Relaxed structures: WB

One point defect at a time was put into WB: B vacancy; W vacancy; C interstitial. The perfect cell has 28 atoms. Its lattice was held, and the atoms relaxed.

WB (Cmcm), relaxed in PBEsol (GPAW):
{"group": "Cmcm", "cell": {"a": 3.154, "b": 8.449, "c": 3.083}, "sites": [["B", "4c", 0, 0.4385, 0.25], ["W", "4c", 0, 0.1448, 0.25]]}

A neutral B vacancy in WB (Cmcm), 28-atom cell, relaxed in PBEsol (GPAW):
27
Lattice="-6.307 0 -3.0829 -4.7303 -4.2244 3.0829 -4.7303 4.2244 3.0829" pbc="T T T"
B -7.858 -0.526 -0.782
W -9.456 1.226 -0.771
W -6.289 1.229 -0.765
B -4.729 0.51 0.736
B -9.462 -3.714 0.806
W -9.462 -1.224 0.762
W -6.28 -1.221 0.752
W -3.177 -1.219 0.755
B -11.042 0.515 0.77
B -7.877 0.516 0.766
B -1.577 0.522 0.771
W -11.013 3.005 0.786
W -7.911 3.003 0.79
W -7.902 -2.995 2.307
W -4.734 -2.998 2.313
B -14.19 -0.516 2.333
B -11.048 -0.525 2.323
B -7.873 -0.525 2.301
B -4.731 -0.516 2.291
W -12.62 1.236 2.316
W -9.461 1.225 2.312
W -6.301 1.236 2.308
B -6.333 3.698 2.324
W -9.459 -1.224 3.862
W -6.307 -1.229 3.854
B -11.044 0.516 3.858
B -7.879 0.515 3.854

A neutral W vacancy in WB (Cmcm), 28-atom cell, relaxed in PBEsol (GPAW):
27
Lattice="-6.307 0 -3.0829 -4.7303 -4.2244 3.0829 -4.7303 4.2244 3.0829" pbc="T T T"
B -7.898 -0.552 -0.77
B -4.73 -0.539 -0.771
W -9.46 1.217 -0.767
W -6.33 1.218 -0.791
W -3.171 -1.254 0.75
B -9.453 -3.723 0.781
W -9.461 -1.197 0.802
W -6.285 -1.244 0.763
B -7.926 0.548 0.802
B -4.738 0.502 0.76
B -1.577 0.473 0.771
B -10.989 0.553 0.823
W -11.02 2.971 0.792
W -7.905 2.981 0.778
W -7.861 -3.006 2.333
W -4.731 -3.008 2.308
B -14.191 -0.523 2.303
B -4.73 -0.523 2.322
B -11.001 -0.442 2.328
B -7.92 -0.442 2.296
W -12.604 1.205 2.319
W -6.317 1.205 2.305
B -6.293 3.672 2.312
W -9.46 -1.197 3.822
B -10.995 0.548 3.823
B -7.933 0.553 3.801
W -6.307 -1.222 3.854

A neutral C interstitial in WB (Cmcm), 28-atom cell, relaxed in PBEsol (GPAW):
29
Lattice="-6.307 0 -3.0829 -4.7303 -4.2244 3.0829 -4.7303 4.2244 3.0829" pbc="T T T"
B -7.859 -0.637 -0.781
B -4.73 -0.039 -0.771
W -9.405 1.145 -0.774
W -6.452 1.238 -0.748
B -9.46 -3.58 0.73
W -9.484 -1.311 0.679
W -6.21 -1.254 0.736
B -11.04 0.436 0.746
W -3.233 -1.274 0.759
B -7.858 0.37 0.777
B -1.577 0.379 0.771
B -4.731 0.644 0.811
W -10.958 2.951 0.782
W -7.981 2.97 0.806
W -4.786 -3.079 2.315
W -7.739 -2.987 2.29
B -11.061 -0.682 2.338
B -7.861 -0.682 2.286
B -14.181 -0.534 2.316
B -4.74 -0.534 2.308
W -9.461 0.841 2.312
W -12.585 1.157 2.273
C -9.461 2.719 2.312
B -6.332 3.587 2.322
W -6.336 1.157 2.351
B -11.063 0.37 3.848
W -9.437 -1.311 3.945
W -6.307 -1.275 3.854
B -7.881 0.436 3.879
